Relaxed structures: Al6As

The amount of Ge in Al6As was varied, by putting it in place of one Al atom (next to 5 Al and 1 As) in cells of 56 and 14 atoms. In each cell the atoms and the lattice relaxed.

Al6As (R-3m), relaxed in r2SCAN (our DFT code):
{"group": "R-3m", "cell": {"a": 8.235, "c": 17.781}, "sites": [["Al", "18h", 0.0198, 0.5099, 0.3057], ["Al", "18h", 0.1092, 0.2183, 0.8874], ["As", "6c", 0, 0, 0.417]]}

Al6As (R-3m), relaxed in PBE+D3 (CP2K):
{"group": "R-3m", "cell": {"a": 8.21, "c": 17.77}, "sites": [["Al", "18h", 0.0208, 0.5104, 0.306], ["Al", "18h", 0.1094, 0.2188, 0.8873], ["As", "6c", 0, 0, 0.4199]]}

Ge substituting for Al (next to 5 Al and 1 As) in Al6As (R-3m), 2.08% Ge, relaxed in r2SCAN (our DFT code):
56
Lattice="8.2181 -4.7447 5.9356 8.2238 4.7405 -5.9467 -0.0065 9.4923 5.9467" pbc="T T T"
Al 8.179 3.201 -3.899
Al 9.534 5.549 -3.899
As 12.34 2.364 -1.629
As 4.118 2.357 -1.496
As 8.235 9.488 -1.496
Al 10.371 1.226 -0.654
Al 12.341 4.638 -0.654
Al 14.297 1.234 -0.593
Al 4.056 4.61 -0.567
Al 6.253 8.416 -0.567
Al 2.192 1.243 -0.459
Al 6.038 1.195 -0.528
Al 10.201 8.406 -0.528
Al 8.237 11.713 -0.459
Al 8.208 2.556 0.268
Al 10.108 5.846 0.268
Ge 6.188 5.916 0.304
As 8.137 4.791 1.219
Al 9.621 0.955 1.899
Al 12.201 5.423 1.899
Al 15.047 0.801 1.96
Al 6.926 0.929 1.98
Al 4.202 5.494 1.973
Al 5.56 7.847 1.973
Al 10.876 7.77 1.98
Al 8.289 -1.387 2.12
Al 13.563 7.747 2.12
Al 2.875 7.829 2.095
Al 2.875 1.729 3.823
Al 13.559 1.66 3.818
Al 8.157 10.878 3.823
Al 5.567 1.708 3.963
Al 10.873 1.658 3.975
Al 4.243 4.045 4.039
Al 12.218 3.987 3.975
Al 6.836 8.535 4.039
Al 9.522 8.558 3.963
Al 1.413 8.673 3.978
As 8.213 4.747 4.693
Al 10.129 3.641 5.616
Al 6.321 3.64 5.674
Al 8.225 6.939 5.674
Al 8.213 -2.237 6.389
Al 14.261 8.238 6.389
Al 6.246 1.071 6.469
Al 10.175 1.106 6.494
Al 12.347 4.868 6.494
Al 2.157 8.243 6.532
Al 10.413 8.289 6.469
Al 4.095 4.84 6.593
Al 6.073 8.266 6.593
As 8.217 -0.021 7.43
As 12.344 7.127 7.43
As 4.111 7.115 7.569
Al 6.92 3.931 9.83
Al 8.273 6.274 9.83

Ge substituting for Al (next to 5 Al and 1 As) in Al6As (R-3m), 2.08% Ge, relaxed in PBE (our DFT code):
56
Lattice="8.2663 -4.7726 5.9747 8.2664 4.7634 -5.9819 -0.0079 9.5406 5.9819" pbc="T T T"
Al 8.226 3.215 -3.921
Al 9.587 5.573 -3.921
As 12.412 2.37 -1.625
As 4.142 2.368 -1.519
As 8.279 9.533 -1.519
Al 10.431 1.229 -0.64
Al 14.376 1.236 -0.577
Al 4.069 4.636 -0.563
Al 12.41 4.656 -0.64
Al 6.278 8.462 -0.563
Al 6.077 1.203 -0.527
Al 2.203 1.252 -0.458
Al 10.256 8.44 -0.527
Al 8.276 11.77 -0.458
Al 8.26 2.568 0.277
Ge 6.229 5.94 0.314
Al 10.164 5.867 0.277
As 8.192 4.806 1.29
Al 9.669 0.945 1.919
Al 12.275 5.458 1.919
Al 15.137 0.797 1.983
Al 6.962 0.924 1.991
Al 4.21 5.528 1.988
Al 10.94 7.813 1.991
Al 5.576 7.895 1.988
Al 8.33 -1.408 2.129
Al 13.643 7.795 2.129
Al 2.878 7.875 2.104
Al 13.633 1.665 3.846
Al 2.891 1.725 3.85
Al 8.21 10.938 3.85
Al 5.598 1.707 3.987
Al 10.932 1.663 4.001
Al 12.284 4.005 4.001
Al 9.58 8.602 3.987
Al 1.41 8.722 3.998
Al 4.266 4.054 4.057
Al 6.881 8.583 4.057
As 8.257 4.769 4.65
Al 10.175 3.662 5.649
Al 6.365 3.66 5.701
Al 8.271 6.962 5.701
Al 8.263 -2.251 6.431
Al 14.339 8.273 6.431
Al 6.286 1.079 6.506
Al 10.224 1.113 6.53
Al 12.407 4.893 6.53
Al 10.467 8.321 6.506
Al 4.122 4.863 6.616
Al 2.167 8.285 6.558
Al 6.108 8.302 6.616
As 8.262 -0.024 7.501
As 12.41 7.161 7.501
As 4.132 7.15 7.6
Al 6.956 3.951 9.895
Al 8.315 6.305 9.895

Ge substituting for Al (next to 5 Al and 1 As) in Al6As (R-3m), 8.33% Ge, relaxed in r2SCAN (our DFT code):
14
Lattice="4.0981 2.3617 6.0688 -4.0735 2.3518 6.0545 0.0038 -4.73 6.0688" pbc="T T T"
Al -1.316 0.76 2.045
Al -0.004 -1.574 2.061
Al 1.361 0.79 2.061
Al 0.005 -2.23 6.543
Al 1.933 1.111 6.543
Ge -2.009 1.16 6.502
As -0.057 0.033 7.454
Al -4.042 -0.836 10.087
Al -1.298 3.919 10.087
As 0.055 -0.032 10.719
Al -1.893 -1.096 11.652
Al 1.973 -1.139 11.668
Al 0.003 2.188 11.652
Al 1.386 -0.8 16.136

Ge substituting for Al (next to 5 Al and 1 As) in Al6As (R-3m), 8.33% Ge, relaxed in PBE (our DFT code):
14
Lattice="4.1245 2.366 6.0957 -4.1026 2.3686 6.0785 0.0133 -4.7549 6.0957" pbc="T T T"
Al -0.007 -1.581 2.068
Al -1.324 0.764 2.054
Al 1.366 0.796 2.068
Ge -2.015 1.163 6.527
Al 0.015 -2.238 6.57
Al 1.946 1.106 6.57
As -0.049 0.029 7.538
Al -4.066 -0.834 10.129
Al -1.31 3.938 10.129
As 0.067 -0.039 10.721
Al 1.993 -1.151 11.724
Al -1.9 -1.093 11.7
Al -0.003 2.192 11.7
Al 1.397 -0.806 16.2

Ge substituting for Al (next to 5 Al and 1 As) in Al6As (R-3m), 8.33% Ge, relaxed in PBE+D3 (CP2K):
14
Lattice="4.0942 2.3304 6.0498 -4.0708 2.3503 6.0249 0.0289 -4.7109 6.0498" pbc="T T T"
Al -1.315 0.759 2.041
Al 0.032 -2.207 6.521
Al 1.927 1.076 6.521
Ge -1.995 1.152 6.471
As -0.05 0.029 7.523
Al 1.387 -3.916 8.102
Al 4.085 0.757 8.102
Al -4.018 -0.816 10.048
Al -1.303 3.888 10.048
As 0.091 -0.053 10.581
Al -1.86 -1.07 11.603
Al 1.986 -1.147 11.639
Al -0.003 2.145 11.603
Al 1.402 -0.809 16.07
